Relaxed structures: ZnSiO3

Biaxial strain was applied to ZnSiO3 in the (0001) plane. Positive strain is tensile. Indices refer to the conventional cell of the ordered crystal (R32). The atoms and the rest of the lattice relaxed, so that the only stress is the imposed one.

ZnSiO3 (R32), -0.5% biaxial strain in the (0001) plane, relaxed in PBEsol (VASP):
{"group": "R32", "cell": {"a": 4.892, "c": 12.809}, "sites": [["O", "9d", 0, 0.7304, 0], ["O", "9e", 0, 0.3587, 0.5], ["Si", "6c", 0, 0, 0.1007], ["Zn", "6c", 0, 0, 0.3885]]}

ZnSiO3 (R32), -0.5% biaxial strain in the (0001) plane, relaxed in r2SCAN (VASP):
{"group": "R32", "cell": {"a": 4.885, "c": 12.783}, "sites": [["O", "9d", 0, 0.731, 0], ["O", "9e", 0, 0.3603, 0.5], ["Si", "6c", 0, 0, 0.1006], ["Zn", "6c", 0, 0, 0.3884]]}

ZnSiO3 (R32), -1% biaxial strain in the (0001) plane, relaxed in PBEsol (VASP):
{"group": "R32", "cell": {"a": 4.867, "c": 12.846}, "sites": [["O", "9d", 0, 0.7298, 0], ["O", "9e", 0, 0.3584, 0.5], ["Si", "6c", 0, 0, 0.1004], ["Zn", "6c", 0, 0, 0.3894]]}

ZnSiO3 (R32), -1% biaxial strain in the (0001) plane, relaxed in r2SCAN (VASP):
{"group": "R32", "cell": {"a": 4.86, "c": 12.82}, "sites": [["O", "9d", 0, 0.7303, 0], ["O", "9e", 0, 0.36, 0.5], ["Si", "6c", 0, 0, 0.1003], ["Zn", "6c", 0, 0, 0.3893]]}

ZnSiO3 (R32), -1.5% biaxial strain in the (0001) plane, relaxed in PBEsol (VASP):
{"group": "R32", "cell": {"a": 4.843, "c": 12.884}, "sites": [["O", "9d", 0, 0.7291, 0], ["O", "9e", 0, 0.3581, 0.5], ["Si", "6c", 0, 0, 0.1001], ["Zn", "6c", 0, 0, 0.3902]]}

ZnSiO3 (R32), -1.5% biaxial strain in the (0001) plane, relaxed in r2SCAN (VASP):
{"group": "R32", "cell": {"a": 4.836, "c": 12.856}, "sites": [["O", "9d", 0, 0.7297, 0], ["O", "9e", 0, 0.3597, 0.5], ["Si", "6c", 0, 0, 0.1], ["Zn", "6c", 0, 0, 0.3902]]}

ZnSiO3 (R32), -1.5% biaxial strain in the (0001) plane, other dimensions held, relaxed in PBEsol (VASP):
{"group": "R32", "cell": {"a": 4.843, "c": 12.774}, "sites": [["O", "9d", 0, 0.7292, 0], ["O", "9e", 0, 0.3577, 0.5], ["Si", "6c", 0, 0, 0.1004], ["Zn", "6c", 0, 0, 0.3899]]}

ZnSiO3 (R32), -1.5% biaxial strain in the (0001) plane, other dimensions held, relaxed in r2SCAN (VASP):
{"group": "R32", "cell": {"a": 4.836, "c": 12.753}, "sites": [["O", "9d", 0, 0.7298, 0], ["O", "9e", 0, 0.3593, 0.5], ["Si", "6c", 0, 0, 0.1003], ["Zn", "6c", 0, 0, 0.3899]]}
